Monoclinic NaLiIn2O4 from first principles

NaLiIn2O4 was derived from NaLiGa2O4 (Pc; itself made from LiGaO2 by substitution) by replacing Ga by In.

Structure relaxed by PBEsol in the program VASP. Also run on that structure: the hybrid HSE06@PBE (GPAW). Relaxed separately: the machine-learned potential SevenNet-0.

Computing times, on virtual CPUs of a shared server
Method | k-points | One run
PBEsol (VASP) | 7×5×4 | not given
r2SCAN+D3(BJ) (VASP) | 7×5×4 | not given
HSE06@PBE (GPAW) | 4×3×2 | 7.3 min on 6 CPUs
SevenNet-0 | n/a | under 1 s on 1 CPU
One run is the wall time to compute the 16-atom cell from scratch, at fixed geometry with those k-points, plus any analysis of its bands, orbitals and charges, which differs between methods.

{"space_group": "Pc (No. 7)", "abc_angstrom": [5.407, 6.016, 8.869], "angles": [90, 127.43, 90], "sites": [["Li", "2a", 0.8713, 0.1645, 0.8747], ["O", "2a", 0.7411, 0.6991, 0.1253], ["O", "2a", 0.0102, 0.1504, 0.3932], ["O", "2a", 0.2053, 0.3354, 0.1258], ["O", "2a", 0.4929, 0.16, 0.8575], ["Na", "2a", 0.6335, 0.3291, 0.1242], ["In", "2a", 0.3732, 0.1581, 0.3727], ["In", "2a", 0.1261, 0.671, 0.1264]]}

Na has 4 O at 2.24 to 2.32 Å; Li has 4 O at 1.96 to 2.10 Å; In has 4 O at 2.05 to 2.08 Å.

Property | Method and value
Band gap (eV) | PBEsol gives 1.59, HSE06@PBE gives 3.05
Formation energy (eV/atom) | PBEsol gives −1.652, SevenNet-0 gives −1.641
Volume per atom (Å³) | PBEsol gives 14.32, SevenNet-0 gives 14.93
Bulk modulus (GPa) | SevenNet-0 gives 57
Harmonic-mean electron mass (m_e) | PBEsol gives 0.308
Harmonic-mean hole mass (m_e) | PBEsol gives 1.03

In PBEsol the gap is direct; the valence edge is mainly O p.

At 0 K, SevenNet-0 finds no imaginary vibration in a supercell of 64 atoms.